Relaxed structures: Mg3Zn8Al

The amount of Ca in Mg3Zn8Al was varied, by putting it in place of one Mg atom (next to 1 Al, 3 Mg and 12 Zn) in cells of 48 and 24 atoms. In each cell the atoms and the lattice relaxed.

Mg3Zn8Al (R3m), relaxed in PBEsol:
{"group": "R3m", "cell": {"a": 5.122, "c": 24.946}, "sites": [["Al", "3a", 0, 0, 0.627], ["Mg", "3a", 0, 0, 0.0007], ["Mg", "3a", 0, 0, 0.1258], ["Mg", "3a", 0, 0, 0.5025], ["Zn", "3a", 0, 0, 0.3138], ["Zn", "3a", 0, 0, 0.8139], ["Zn", "9b", 0.0002, 0.5001, 0.0633], ["Zn", "9b", 0.0005, 0.5003, 0.5643]]}

Mg3Zn8Al (R3m), relaxed in r2SCAN+D4:
{"group": "R3m", "cell": {"a": 5.112, "c": 24.903}, "sites": [["Al", "3a", 0, 0, 0.3729], ["Mg", "3a", 0, 0, 0.4975], ["Mg", "3a", 0, 0, 0.8742], ["Mg", "3a", 0, 0, 0.9993], ["Zn", "3a", 0, 0, 0.1861], ["Zn", "3a", 0, 0, 0.6862], ["Zn", "9b", 0.1667, 0.3334, 0.2702], ["Zn", "9b", 0.167, 0.334, 0.7689]]}

Mg3Zn8Al (R3m), relaxed in HSE03:
{"group": "R3m", "cell": {"a": 5.22, "c": 25.397}, "sites": [["Al", "3a", 0, 0, 0.6269], ["Mg", "3a", 0, 0, 0.0007], ["Mg", "3a", 0, 0, 0.1257], ["Mg", "3a", 0, 0, 0.5026], ["Zn", "3a", 0, 0, 0.3138], ["Zn", "3a", 0, 0, 0.814], ["Zn", "9b", 0.0003, 0.5001, 0.0633], ["Zn", "9b", 0.0006, 0.5003, 0.5643]]}

Mg3Zn8Al (R3m), relaxed in HSE06:
{"group": "R3m", "cell": {"a": 5.213, "c": 25.367}, "sites": [["Al", "3a", 0, 0, 0.6269], ["Mg", "3a", 0, 0, 0.0008], ["Mg", "3a", 0, 0, 0.1257], ["Mg", "3a", 0, 0, 0.5026], ["Zn", "3a", 0, 0, 0.3138], ["Zn", "3a", 0, 0, 0.814], ["Zn", "9b", 0.0003, 0.5002, 0.0633], ["Zn", "9b", 0.0006, 0.5003, 0.5644]]}

Ca substituting for Mg (next to 1 Al, 3 Mg and 12 Zn) in Mg3Zn8Al (R3m), 8.33% Ca, relaxed in r2SCAN:
{"group": "R3m", "cell": {"a": 10.327, "c": 25.027}, "sites": [["Al", "3a", 0, 0, 0.8694], ["Al", "9b", 0.0043, 0.5022, 0.873], ["Ca", "3a", 0, 0, 0.9962], ["Mg", "3a", 0, 0, 0.3739], ["Mg", "3a", 0, 0, 0.4999], ["Mg", "9b", 0.0012, 0.5006, 0.9975], ["Mg", "9b", 0.0054, 0.5027, 0.3748], ["Mg", "9b", 0.1671, 0.3341, 0.8329], ["Zn", "3a", 0, 0, 0.1863], ["Zn", "3a", 0, 0, 0.6864], ["Zn", "9b", 0.0021, 0.5011, 0.1862], ["Zn", "9b", 0.0825, 0.165, 0.6023], ["Zn", "9b", 0.0843, 0.1686, 0.1049], ["Zn", "9b", 0.1652, 0.0826, 0.2688], ["Zn", "9b", 0.1674, 0.0837, 0.7709], ["Zn", "9b", 0.1688, 0.3376, 0.0193], ["Zn", "18c", 0.0003, 0.2488, 0.4371], ["Zn", "18c", 0.0013, 0.2566, 0.9346]]}

Ca substituting for Mg (next to 1 Al, 3 Mg and 12 Zn) in Mg3Zn8Al (R3m), 8.33% Ca, relaxed in PBEsol:
{"group": "R3m", "cell": {"a": 10.312, "c": 24.928}, "sites": [["Al", "3a", 0, 0, 0.8705], ["Al", "9b", 0.0041, 0.502, 0.8732], ["Ca", "3a", 0, 0, 0.9964], ["Mg", "3a", 0, 0, 0.3737], ["Mg", "3a", 0, 0, 0.5], ["Mg", "9b", 0.0009, 0.5005, 0.9975], ["Mg", "9b", 0.0045, 0.5023, 0.3746], ["Mg", "9b", 0.1669, 0.3339, 0.8329], ["Zn", "3a", 0, 0, 0.1863], ["Zn", "3a", 0, 0, 0.6865], ["Zn", "9b", 0.0024, 0.5012, 0.1862], ["Zn", "9b", 0.0825, 0.165, 0.6023], ["Zn", "9b", 0.0843, 0.1685, 0.1047], ["Zn", "9b", 0.1655, 0.0827, 0.2688], ["Zn", "9b", 0.1673, 0.0836, 0.7709], ["Zn", "9b", 0.1685, 0.337, 0.0193], ["Zn", "18c", 0.0003, 0.2489, 0.4369], ["Zn", "18c", 0.0011, 0.2558, 0.9346]]}

Ca substituting for Mg (next to 1 Al, 3 Mg and 12 Zn) in Mg3Zn8Al (R3m), 8.33% Ca, relaxed in r2SCAN+D4:
{"group": "R3m", "cell": {"a": 10.285, "c": 24.948}, "sites": [["Al", "3a", 0, 0, 0.8696], ["Al", "9b", 0.0041, 0.502, 0.8731], ["Ca", "3a", 0, 0, 0.9963], ["Mg", "3a", 0, 0, 0.3738], ["Mg", "3a", 0, 0, 0.4998], ["Mg", "9b", 0.0012, 0.5006, 0.9976], ["Mg", "9b", 0.0053, 0.5026, 0.3748], ["Mg", "9b", 0.1671, 0.3341, 0.8328], ["Zn", "3a", 0, 0, 0.1864], ["Zn", "3a", 0, 0, 0.6864], ["Zn", "9b", 0.0023, 0.5012, 0.1861], ["Zn", "9b", 0.0825, 0.165, 0.6023], ["Zn", "9b", 0.0843, 0.1686, 0.1049], ["Zn", "9b", 0.1652, 0.0826, 0.2688], ["Zn", "9b", 0.1674, 0.0837, 0.7709], ["Zn", "9b", 0.1688, 0.3376, 0.0193], ["Zn", "18c", 0.0003, 0.2489, 0.437], ["Zn", "18c", 0.0012, 0.2564, 0.9346]]}

Ca substituting for Mg (next to 1 Al, 3 Mg and 12 Zn) in Mg3Zn8Al (R3m), 8.33% Ca, relaxed in HSE03:
{"group": "R3m", "cell": {"a": 10.52, "c": 25.384}, "sites": [["Al", "3a", 0, 0, 0.8701], ["Al", "9b", 0.0051, 0.5025, 0.8732], ["Ca", "3a", 0, 0, 0.996], ["Mg", "3a", 0, 0, 0.3738], ["Mg", "3a", 0, 0, 0.5001], ["Mg", "9b", 0.0008, 0.5004, 0.9974], ["Mg", "9b", 0.0053, 0.5027, 0.3748], ["Mg", "9b", 0.1669, 0.3339, 0.8329], ["Zn", "3a", 0, 0, 0.1863], ["Zn", "3a", 0, 0, 0.6865], ["Zn", "9b", 0.0027, 0.5013, 0.1862], ["Zn", "9b", 0.0824, 0.1648, 0.6024], ["Zn", "9b", 0.0843, 0.1687, 0.1049], ["Zn", "9b", 0.1652, 0.0826, 0.2687], ["Zn", "9b", 0.1674, 0.0837, 0.771], ["Zn", "9b", 0.1687, 0.3373, 0.0193], ["Zn", "18c", 0.0003, 0.2487, 0.437], ["Zn", "18c", 0.0013, 0.2567, 0.9345]]}

Ca substituting for Mg (next to 1 Al, 3 Mg and 12 Zn) in Mg3Zn8Al (R3m), 8.33% Ca, relaxed in HSE06:
{"group": "R3m", "cell": {"a": 10.503, "c": 25.365}, "sites": [["Al", "3a", 0, 0, 0.8702], ["Al", "9b", 0.0054, 0.5027, 0.8732], ["Ca", "3a", 0, 0, 0.996], ["Mg", "3a", 0, 0, 0.3738], ["Mg", "3a", 0, 0, 0.5], ["Mg", "9b", 0.0009, 0.5005, 0.9975], ["Mg", "9b", 0.0053, 0.5026, 0.3748], ["Mg", "9b", 0.1669, 0.3339, 0.8328], ["Zn", "3a", 0, 0, 0.1863], ["Zn", "3a", 0, 0, 0.6864], ["Zn", "9b", 0.0028, 0.5014, 0.1862], ["Zn", "9b", 0.0824, 0.1648, 0.6024], ["Zn", "9b", 0.0843, 0.1687, 0.1049], ["Zn", "9b", 0.1652, 0.0826, 0.2687], ["Zn", "9b", 0.1674, 0.0837, 0.7711], ["Zn", "9b", 0.1687, 0.3374, 0.0192], ["Zn", "18c", 0.0004, 0.2487, 0.437], ["Zn", "18c", 0.0014, 0.2568, 0.9344]]}

Ca substituting for Mg (next to 1 Al, 3 Mg and 12 Zn) in Mg3Zn8Al (R3m), 16.7% Ca, relaxed in r2SCAN:
24
Lattice="2.5907 4.4873 0 -2.5907 4.4873 0 -2.5907 -1.4958 16.7913" pbc="T T T"
Zn 0 5.983 0.421
Al 0 2.992 0.94
Zn -1.304 5.23 2.48
Zn 1.304 5.23 2.48
Zn 0 7.489 2.48
Ca 0 2.992 4.121
Zn -2.591 4.487 4.684
Mg 0 5.983 5.317
Zn 0 1.493 6.875
Zn -1.297 3.741 6.875
Zn 1.297 3.741 6.875
Mg -2.591 1.496 8.46
Zn 0 2.992 8.95
Al -2.591 4.487 9.39
Zn -1.299 2.241 11.008
Zn 0 4.492 11.008
Zn -1.291 6.729 11.008
Mg -2.591 4.487 12.53
Zn -2.591 1.496 13.094
Mg 0 2.992 13.614
Zn -1.296 0.748 15.176
Zn -2.591 2.991 15.176
Zn -1.295 5.236 15.176
Mg 0 2.992 16.715

Ca substituting for Mg (next to 1 Al, 3 Mg and 12 Zn) in Mg3Zn8Al (R3m), 16.7% Ca, relaxed in PBEsol:
24
Lattice="2.5838 4.4752 0 -2.5838 4.4752 0 -2.5838 -1.4917 16.7435" pbc="T T T"
Zn 0 5.967 0.424
Al 0 2.983 0.955
Zn -1.3 5.216 2.483
Zn 1.3 5.216 2.483
Zn 0 7.468 2.483
Ca 0 2.983 4.108
Zn -2.584 4.475 4.671
Mg 0 5.967 5.284
Zn 0 1.49 6.845
Zn -1.293 3.73 6.845
Zn 1.293 3.73 6.845
Mg -2.584 1.492 8.428
Zn 0 2.983 8.92
Al -2.584 4.475 9.369
Zn -1.295 2.236 10.977
Zn 0 4.479 10.977
Zn -1.288 6.711 10.977
Mg -2.584 4.475 12.498
Zn -2.584 1.492 13.057
Mg 0 2.983 13.575
Zn -1.293 0.746 15.133
Zn -2.584 2.983 15.133
Zn -1.291 5.221 15.133
Mg 0 2.983 16.671

Ca substituting for Mg (next to 1 Al, 3 Mg and 12 Zn) in Mg3Zn8Al (R3m), 16.7% Ca, relaxed in r2SCAN+D4:
24
Lattice="2.5804 4.4694 0 -2.5804 4.4694 0 -2.5804 -1.4898 16.7297" pbc="T T T"
Zn 0 5.959 0.421
Al 0 2.98 0.937
Zn -1.299 5.209 2.473
Zn 1.299 5.209 2.473
Zn 0 7.459 2.473
Ca 0 2.98 4.108
Zn -2.58 4.469 4.667
Mg 0 5.959 5.294
Zn 0 1.487 6.849
Zn -1.292 3.726 6.849
Zn 1.292 3.726 6.849
Mg -2.58 1.49 8.426
Zn 0 2.98 8.916
Al -2.58 4.469 9.356
Zn -1.294 2.233 10.968
Zn 0 4.474 10.968
Zn -1.286 6.702 10.968
Mg -2.58 4.469 12.485
Zn -2.58 1.49 13.046
Mg 0 2.98 13.564
Zn -1.291 0.745 15.121
Zn -2.58 2.979 15.121
Zn -1.289 5.215 15.121
Mg 0 2.98 16.654

Ca substituting for Mg (next to 1 Al, 3 Mg and 12 Zn) in Mg3Zn8Al (R3m), 16.7% Ca, relaxed in HSE03:
24
Lattice="2.638 4.5691 0 -2.638 4.5691 0 -2.638 -1.523 17.0545" pbc="T T T"
Zn 0 6.092 0.427
Al 0 3.046 0.966
Zn -1.328 5.325 2.518
Zn 1.328 5.325 2.518
Zn 0 7.626 2.518
Ca 0 3.046 4.181
Zn -2.638 4.569 4.755
Mg 0 6.092 5.399
Zn 0 1.522 6.981
Zn -1.32 3.808 6.981
Zn 1.32 3.808 6.981
Mg -2.638 1.523 8.594
Zn 0 3.046 9.091
Al -2.638 4.569 9.549
Zn -1.322 2.283 11.184
Zn 0 4.573 11.184
Zn -1.316 6.852 11.184
Mg -2.638 4.569 12.727
Zn -2.638 1.523 13.299
Mg 0 3.046 13.827
Zn -1.319 0.762 15.411
Zn -2.638 3.046 15.411
Zn -1.319 5.331 15.411
Mg 0 3.046 16.972

Ca substituting for Mg (next to 1 Al, 3 Mg and 12 Zn) in Mg3Zn8Al (R3m), 16.7% Ca, relaxed in HSE06:
24
Lattice="2.6349 4.5638 0 -2.6349 4.5638 0 -2.6349 -1.5213 17.0272" pbc="T T T"
Zn 0 6.085 0.427
Al 0 3.043 0.966
Zn -1.327 5.319 2.514
Zn 1.327 5.319 2.514
Zn 0 7.618 2.514
Ca 0 3.043 4.175
Zn -2.635 4.564 4.746
Mg 0 6.085 5.386
Zn 0 1.52 6.97
Zn -1.319 3.804 6.97
Zn 1.319 3.804 6.97
Mg -2.635 1.521 8.578
Zn 0 3.043 9.077
Al -2.635 4.564 9.532
Zn -1.321 2.28 11.165
Zn 0 4.568 11.165
Zn -1.314 6.844 11.165
Mg -2.635 4.564 12.707
Zn -2.635 1.521 13.278
Mg 0 3.043 13.806
Zn -1.318 0.761 15.388
Zn -2.635 3.042 15.388
Zn -1.317 5.325 15.388
Mg 0 3.043 16.945
